Relaxed structures: MoS2

In a sheet of MoS2, one Mo atom in 12 was replaced by V, Ta or Re. All runs used one cell of 36 atoms, in which the atoms and the in-plane lattice relaxed.

A sheet of MoS2, relaxed in PBE (GPAW):
36
Lattice="9.549 -5.5131 0 0 11.0263 0 0 0 16.1259" pbc="T T F"
S 6.366 -3.675 6.499
S 1.592 -0.919 6.499
S 4.775 -0.919 6.499
S 7.958 -0.919 6.499
S 0 1.838 6.499
S 3.183 1.838 6.499
S 6.366 1.838 6.499
S 1.592 4.594 6.499
S 4.775 4.594 6.499
S 7.958 4.594 6.499
S 0 7.351 6.499
S 3.183 7.351 6.499
Mo 4.775 -2.757 8.063
Mo 7.958 -2.757 8.063
Mo 0 0 8.063
Mo 3.183 0 8.063
Mo 6.366 0 8.063
Mo 1.592 2.757 8.063
Mo 4.775 2.757 8.063
Mo 7.958 2.757 8.063
Mo 0 5.513 8.063
Mo 3.183 5.513 8.063
Mo 6.366 5.513 8.063
Mo 1.592 8.27 8.063
S 6.366 -3.675 9.627
S 1.592 -0.919 9.627
S 4.775 -0.919 9.627
S 7.958 -0.919 9.627
S 0 1.838 9.627
S 3.183 1.838 9.627
S 6.366 1.838 9.627
S 1.592 4.594 9.627
S 4.775 4.594 9.627
S 7.958 4.594 9.627
S 0 7.351 9.627
S 3.183 7.351 9.627

A sheet of MoS2, relaxed in WC (SIESTA):
36
Lattice="9.4724 -5.4689 0 0 10.9378 0 0 0 16.1259" pbc="T T F"
S 6.315 -3.646 6.492
S 1.579 -0.911 6.492
S 4.736 -0.911 6.492
S 7.894 -0.911 6.492
S 0 1.823 6.492
S 3.157 1.823 6.492
S 6.315 1.823 6.492
S 1.579 4.557 6.492
S 4.736 4.557 6.492
S 7.894 4.557 6.492
S 0 7.292 6.492
S 3.157 7.292 6.492
Mo 4.736 -2.734 8.063
Mo 7.894 -2.734 8.063
Mo 0 0 8.063
Mo 3.157 0 8.063
Mo 6.315 0 8.063
Mo 1.579 2.734 8.063
Mo 4.736 2.734 8.063
Mo 7.894 2.734 8.063
Mo 0 5.469 8.063
Mo 3.157 5.469 8.063
Mo 6.315 5.469 8.063
Mo 1.579 8.203 8.063
S 6.315 -3.646 9.634
S 1.579 -0.911 9.634
S 4.736 -0.911 9.634
S 7.894 -0.911 9.634
S 0 1.823 9.634
S 3.157 1.823 9.634
S 6.315 1.823 9.634
S 1.579 4.557 9.634
S 4.736 4.557 9.634
S 7.894 4.557 9.634
S 0 7.292 9.634
S 3.157 7.292 9.634

Ta substituting for Mo in a sheet of MoS2, 1 in 12, spin-polarized, relaxed in PBE (GPAW):
36
Lattice="9.6074 -5.5468 0 0 11.0936 0 0 0 16.1259" pbc="T T F"
S 6.408 -3.7 6.51
S 1.636 -0.945 6.494
S 4.815 -0.93 6.506
S 8.005 -0.912 6.506
S 3.199 1.847 6.51
S 6.394 1.842 6.506
S 0 1.889 6.494
S 1.602 4.635 6.506
S 4.792 4.617 6.506
S 7.971 4.602 6.494
S 0 7.4 6.51
S 3.213 7.389 6.506
Mo 4.811 -2.778 8.063
Mo 7.999 -2.752 8.063
Ta 0 0 8.063
Mo 3.225 -0.005 8.063
Mo 6.405 0 8.063
Mo 1.608 2.795 8.063
Mo 4.796 2.769 8.063
Mo 7.991 2.757 8.063
Mo 3.202 5.547 8.063
Mo 6.383 5.542 8.063
Mo 0 5.555 8.063
Mo 1.617 8.304 8.063
S 6.408 -3.7 9.617
S 1.636 -0.945 9.633
S 4.815 -0.93 9.621
S 8.005 -0.912 9.621
S 3.199 1.847 9.617
S 6.394 1.842 9.621
S 0 1.889 9.633
S 1.602 4.635 9.621
S 4.792 4.617 9.621
S 7.971 4.602 9.633
S 0 7.4 9.617
S 3.213 7.389 9.621

Ta substituting for Mo in a sheet of MoS2, 1 in 12, spin-polarized, relaxed in WC (SIESTA):
36
Lattice="9.5196 -5.4961 0 0 10.9923 0 0 0 16.1259" pbc="T T F"
S 6.348 -3.665 6.501
S 1.614 -0.932 6.488
S 4.769 -0.92 6.497
S 7.932 -0.906 6.497
S 3.172 1.831 6.501
S 6.338 1.826 6.497
S 0 1.864 6.488
S 1.587 4.59 6.497
S 4.751 4.576 6.497
S 7.905 4.564 6.488
S 0 7.33 6.501
S 3.181 7.323 6.497
Mo 4.765 -2.751 8.063
Mo 7.925 -2.729 8.063
Ta 0 0 8.063
Mo 3.193 -0.003 8.063
Mo 6.346 0 8.063
Mo 4.755 2.745 8.063
Mo 7.92 2.732 8.063
Mo 1.594 2.767 8.063
Mo 0 5.502 8.063
Mo 3.173 5.496 8.063
Mo 6.326 5.493 8.063
Mo 1.599 8.228 8.063
S 6.348 -3.665 9.626
S 1.614 -0.932 9.638
S 4.769 -0.92 9.629
S 7.932 -0.906 9.629
S 3.172 1.831 9.626
S 6.338 1.826 9.629
S 0 1.864 9.638
S 1.587 4.59 9.629
S 4.751 4.576 9.629
S 7.905 4.564 9.638
S 0 7.33 9.626
S 3.181 7.323 9.629

Re substituting for Mo in a sheet of MoS2, 1 in 12, relaxed in PBE (GPAW):
36
Lattice="9.5873 -5.5352 0 0 11.0704 0 0 0 16.1259" pbc="T T F"
S 6.383 -3.686 6.506
S 1.582 -0.913 6.523
S 4.79 -0.919 6.509
S 7.988 -0.927 6.509
S 0 1.827 6.523
S 3.204 1.85 6.506
S 6.396 1.847 6.509
S 1.599 4.608 6.509
S 4.797 4.616 6.509
S 8.005 4.622 6.523
S 0 7.371 6.506
S 3.191 7.382 6.509
Mo 4.788 -2.764 8.063
Mo 7.981 -2.77 8.063
Re 0 0 8.063
Mo 3.198 0.009 8.063
Mo 6.392 0 8.063
Mo 1.607 2.765 8.063
Mo 4.8 2.771 8.063
Mo 7.996 2.761 8.063
Mo 0 5.528 8.063
Mo 3.196 5.535 8.063
Mo 6.389 5.544 8.063
Mo 1.591 8.297 8.063
S 6.383 -3.686 9.62
S 1.582 -0.913 9.603
S 4.79 -0.919 9.618
S 7.988 -0.927 9.618
S 0 1.827 9.603
S 3.204 1.85 9.62
S 6.396 1.847 9.618
S 1.599 4.608 9.618
S 4.797 4.616 9.618
S 8.005 4.622 9.603
S 0 7.371 9.62
S 3.191 7.382 9.618

Re substituting for Mo in a sheet of MoS2, 1 in 12, relaxed in WC (SIESTA):
36
Lattice="9.5101 -5.4907 0 0 10.9814 0 0 0 16.1259" pbc="T T F"
S 6.333 -3.656 6.499
S 1.571 -0.907 6.516
S 4.752 -0.913 6.502
S 7.924 -0.919 6.502
S 0 1.814 6.516
S 3.177 1.834 6.499
S 6.344 1.831 6.502
S 1.586 4.572 6.502
S 4.758 4.578 6.502
S 7.939 4.584 6.516
S 0 7.313 6.499
S 3.167 7.322 6.502
Mo 4.751 -2.743 8.063
Mo 7.916 -2.747 8.063
Re 0 0 8.063
Mo 3.173 0.009 8.063
Mo 6.34 0 8.063
Mo 1.594 2.743 8.063
Mo 4.759 2.748 8.063
Mo 7.931 2.739 8.063
Mo 0 5.486 8.063
Mo 3.17 5.491 8.063
Mo 6.337 5.499 8.063
Mo 1.579 8.229 8.063
S 6.333 -3.656 9.628
S 1.571 -0.907 9.611
S 4.752 -0.913 9.625
S 7.924 -0.919 9.625
S 0 1.814 9.611
S 3.177 1.834 9.628
S 6.344 1.831 9.625
S 1.586 4.572 9.625
S 4.758 4.578 9.625
S 7.939 4.584 9.611
S 0 7.313 9.628
S 3.167 7.322 9.625
